Relaxed structures: WMo2VSe8

One point defect at a time was put into WMo2VSe8: W-on-Se antisite (next to 2 Mo and 1 V); Mo interstitial; H interstitial. The perfect cell has 24 atoms. Its lattice was held, and the atoms relaxed.

WMo2VSe8 (Pmm2), relaxed in r2SCAN+rVV10 (our DFT code):
{"group": "Pmm2", "cell": {"a": 3.307, "b": 12.922, "c": 5.743}, "sites": [["Mo", "1b", 0, 0.5, 0.1655], ["Mo", "1c", 0.5, 0, 0.3328], ["Se", "2g", 0, 0.1284, 0.1668], ["Se", "2g", 0, 0.3765, 0.8265], ["Se", "2h", 0.5, 0.128, 0.6675], ["Se", "2h", 0.5, 0.3746, 0.3386], ["V", "1d", 0.5, 0.5, 0.6679], ["W", "1a", 0, 0, 0.8352]]}

WMo2VSe8 (Pmm2), relaxed in optB88-vdW (CP2K):
{"group": "Pmm2", "cell": {"a": 3.351, "b": 13.132, "c": 5.815}, "sites": [["Mo", "1a", 0, 0, 0.332], ["Mo", "1d", 0.5, 0.5, 0.1673], ["Se", "2g", 0, 0.1276, 0.6676], ["Se", "2g", 0, 0.3742, 0.3392], ["Se", "2h", 0.5, 0.1283, 0.1655], ["Se", "2h", 0.5, 0.3767, 0.8272], ["V", "1b", 0, 0.5, 0.6669], ["W", "1c", 0.5, 0, 0.8349]]}

A neutral W-on-Se antisite (next to 2 Mo and 1 V) in WMo2VSe8 (Pmm2), 24-atom cell, relaxed in r2SCAN+rVV10 (our DFT code):
24
Lattice="-6.6139 0 0 3.3069 0 5.7428 0 12.9216 0" pbc="T T T"
Se -4.893 4.882 0.885
Se -1.721 4.882 0.885
Se -4.957 8.108 0.97
Se -1.657 8.108 0.97
W -4.96 12.871 1.051
W -1.654 12.871 1.051
V 0 6.377 1.797
V -3.307 6.503 1.874
Se -3.307 1.613 2.008
Se 0 1.611 2.01
Se -3.307 11.224 2.009
Se 0 11.214 2.049
W 0 8.096 3.446
Se 0 4.818 3.721
Se -3.307 4.933 3.72
Se -3.307 8.201 3.703
Mo -3.307 12.874 3.93
Mo 0 12.893 3.944
Mo -1.592 6.569 4.672
Mo 1.592 6.569 4.672
Se -1.661 1.621 4.892
Se 1.661 1.621 4.892
Se -1.647 11.22 4.881
Se 1.647 11.22 4.881

A neutral W-on-Se antisite (next to 2 Mo and 1 V) in WMo2VSe8 (Pmm2), 24-atom cell, relaxed in rVV10 (our DFT code):
24
Lattice="-6.7153 0 0 3.3576 0 5.8273 0 12.9761 0" pbc="T T T"
Se -4.973 4.87 0.897
Se -1.742 4.87 0.897
Se -5.029 8.152 0.973
Se -1.686 8.152 0.973
W -5.035 12.939 1.069
W -1.68 12.939 1.069
V 0 6.4 1.825
V -3.358 6.515 1.894
Se -3.358 1.658 2.041
Se 0 1.654 2.043
Se -3.358 11.262 2.042
Se 0 11.252 2.082
W 0 8.136 3.519
Se 0 4.799 3.77
Se -3.358 4.915 3.768
Se -3.358 8.241 3.752
Mo -3.358 12.943 3.991
Mo 0 12.961 4.006
Mo -1.617 6.581 4.736
Mo 1.617 6.581 4.736
Se -1.687 1.666 4.966
Se 1.687 1.666 4.966
Se -1.673 11.256 4.956
Se 1.673 11.256 4.956

A neutral W-on-Se antisite (next to 2 Mo and 1 V) in WMo2VSe8 (Pmm2), 24-atom cell, relaxed in optB88-vdW (CP2K):
24
Lattice="-6.7015 0 0 3.3507 0 5.8155 0 13.1318 0" pbc="T T T"
Se -4.962 4.962 0.899
Se -1.739 4.962 0.899
Se -5.022 8.235 0.976
Se -1.679 8.235 0.976
W -5.025 13.089 1.062
W -1.677 13.089 1.062
V 0 6.489 1.83
V -3.351 6.602 1.889
Se -3.351 1.641 2.031
Se 0 1.638 2.032
Se -3.351 11.42 2.031
Se 0 11.412 2.065
W 0 8.198 3.527
Se -3.351 8.324 3.743
Se 0 4.88 3.764
Se -3.351 5.007 3.758
Mo -3.351 13.092 3.983
Mo 0 13.108 3.995
Mo -1.609 6.668 4.726
Mo 1.609 6.668 4.726
Se -1.67 11.41 4.948
Se 1.67 11.41 4.948
Se -1.682 1.653 4.957
Se 1.682 1.653 4.957

A neutral Mo interstitial in WMo2VSe8 (Pmm2), 24-atom cell, relaxed in r2SCAN+rVV10 (our DFT code) (doubtful: the cells may differ in a second way, such as a distortion that only some of them made, so their differences needn't come from the stated change):
25
Lattice="-6.6139 0 0 3.3069 0 5.7428 0 12.9216 0" pbc="T T T"
Se -4.168 4.939 0.535
Se -0.859 4.939 0.535
Se -4.147 8.096 0.532
Se -0.88 8.096 0.532
W -2.513 0.064 1.408
W 0.794 0.078 1.439
Mo 0.794 9.689 1.45
V -2.513 6.536 1.511
V 0.794 6.533 1.469
Se -4.166 1.716 2.404
Se -0.86 1.716 2.404
Se -4.151 11.329 2.409
Se -0.875 11.329 2.409
Se -2.513 4.882 3.337
Se 0.794 4.919 3.344
Se -2.513 8.195 3.34
Se 0.794 8.127 3.376
Mo -0.832 0.056 4.34
Mo 2.42 0.056 4.34
Mo -4.126 6.54 4.307
Mo -0.901 6.54 4.307
Se -2.513 1.72 5.275
Se 0.794 1.75 5.275
Se -2.513 11.314 5.265
Se 0.794 11.301 5.28

A neutral Mo interstitial in WMo2VSe8 (Pmm2), 24-atom cell, relaxed in rVV10 (our DFT code) (doubtful: the cells may differ in a second way, such as a distortion that only some of them made, so their differences needn't come from the stated change):
25
Lattice="-6.7153 0 0 3.3576 0 5.8273 0 12.9761 0" pbc="T T T"
Se -4.233 4.912 0.544
Se -0.87 4.912 0.544
Se -4.205 8.122 0.537
Se -0.898 8.122 0.537
W -2.552 0.097 1.42
W 0.806 0.102 1.458
V -2.552 6.532 1.539
V 0.806 6.536 1.491
Mo 0.806 9.732 1.469
Se -4.232 1.772 2.44
Se -0.871 1.772 2.44
Se -4.208 11.383 2.449
Se -0.896 11.383 2.449
Se -2.552 4.846 3.386
Se 0.806 4.891 3.392
Se -2.552 8.227 3.389
Se 0.806 8.155 3.433
Mo -0.837 0.087 4.41
Mo 2.449 0.087 4.41
Mo -4.184 6.536 4.367
Mo -0.92 6.536 4.367
Se -2.552 11.365 5.331
Se -2.552 1.778 5.354
Se 0.806 1.819 5.353
Se 0.806 11.347 5.358

A neutral Mo interstitial in WMo2VSe8 (Pmm2), 24-atom cell, relaxed in optB88-vdW (CP2K) (doubtful: the cells may differ in a second way, such as a distortion that only some of them made, so their differences needn't come from the stated change):
25
Lattice="-6.7015 0 0 3.3507 0 5.8155 0 13.1318 0" pbc="T T T"
Se -4.225 5.027 0.548
Se -0.868 5.027 0.548
Se -4.198 8.232 0.541
Se -0.895 8.232 0.541
W -2.547 0.066 1.41
W 0.804 0.064 1.45
V -2.547 6.642 1.541
V 0.804 6.65 1.494
Mo 0.804 9.85 1.466
Se -4.224 1.73 2.426
Se -0.869 1.73 2.426
Se -4.199 11.516 2.437
Se -0.894 11.516 2.437
Se -2.547 4.956 3.383
Se 0.804 5.001 3.386
Se -2.547 8.33 3.385
Se 0.804 8.272 3.429
Mo -0.836 0.057 4.399
Mo 2.445 0.057 4.399
Mo -4.178 6.646 4.361
Mo -0.915 6.646 4.361
Se -2.547 1.741 5.346
Se 0.804 1.785 5.341
Se -2.547 11.49 5.32
Se 0.804 11.48 5.347

A neutral H interstitial in WMo2VSe8 (Pmm2), 24-atom cell, relaxed in r2SCAN+rVV10 (our DFT code):
{"group": "Amm2", "cell": {"a": 12.922, "b": 6.614, "c": 11.486}, "sites": [["H", "2b", 0.5, 0, 0.986], ["Mo", "2a", 0, 0, 0.3206], ["Mo", "2a", 0, 0, 0.8206], ["Mo", "4e", 0.5, 0.2484, 0.9042], ["Se", "4c", 0.1279, 0, 0.6533], ["Se", "4c", 0.128, 0, 0.1533], ["Se", "4c", 0.3727, 0, 0.8143], ["Se", "4c", 0.375, 0, 0.3171], ["Se", "8f", 0.1284, 0.25, 0.4036], ["Se", "8f", 0.3747, 0.2464, 0.5741], ["V", "2b", 0.5, 0, 0.1519], ["V", "2b", 0.5, 0, 0.6531], ["W", "4d", 0, 0.2499, 0.0694]]}

A neutral H interstitial in WMo2VSe8 (Pmm2), 24-atom cell, relaxed in rVV10 (our DFT code):
{"group": "Amm2", "cell": {"a": 12.976, "b": 6.715, "c": 11.655}, "sites": [["H", "2b", 0.5, 0, 0.9861], ["Mo", "2a", 0, 0, 0.3209], ["Mo", "2a", 0, 0, 0.8209], ["Mo", "4e", 0.5, 0.2479, 0.9041], ["Se", "4c", 0.1297, 0, 0.6536], ["Se", "4c", 0.1299, 0, 0.1536], ["Se", "4c", 0.3708, 0, 0.8141], ["Se", "4c", 0.3735, 0, 0.3168], ["Se", "8f", 0.1303, 0.25, 0.4038], ["Se", "8f", 0.3728, 0.2461, 0.5739], ["V", "2b", 0.5, 0, 0.1512], ["V", "2b", 0.5, 0, 0.653], ["W", "4d", 0, 0.2499, 0.0696]]}

A neutral H interstitial in WMo2VSe8 (Pmm2), 24-atom cell, relaxed in optB88-vdW (CP2K):
{"group": "Amm2", "cell": {"a": 13.132, "b": 6.701, "c": 11.631}, "sites": [["H", "2b", 0.5, 0, 0.986], ["Mo", "2a", 0, 0, 0.3207], ["Mo", "2a", 0, 0, 0.8207], ["Mo", "4e", 0.5, 0.2475, 0.9045], ["Se", "4c", 0.1274, 0, 0.6529], ["Se", "4c", 0.1276, 0, 0.1529], ["Se", "4c", 0.3724, 0, 0.8143], ["Se", "4c", 0.3752, 0, 0.3172], ["Se", "8f", 0.1283, 0.25, 0.4039], ["Se", "8f", 0.3745, 0.2461, 0.5743], ["V", "2b", 0.5, 0, 0.1515], ["V", "2b", 0.5, 0, 0.6532], ["W", "4d", 0, 0.2499, 0.0692]]}
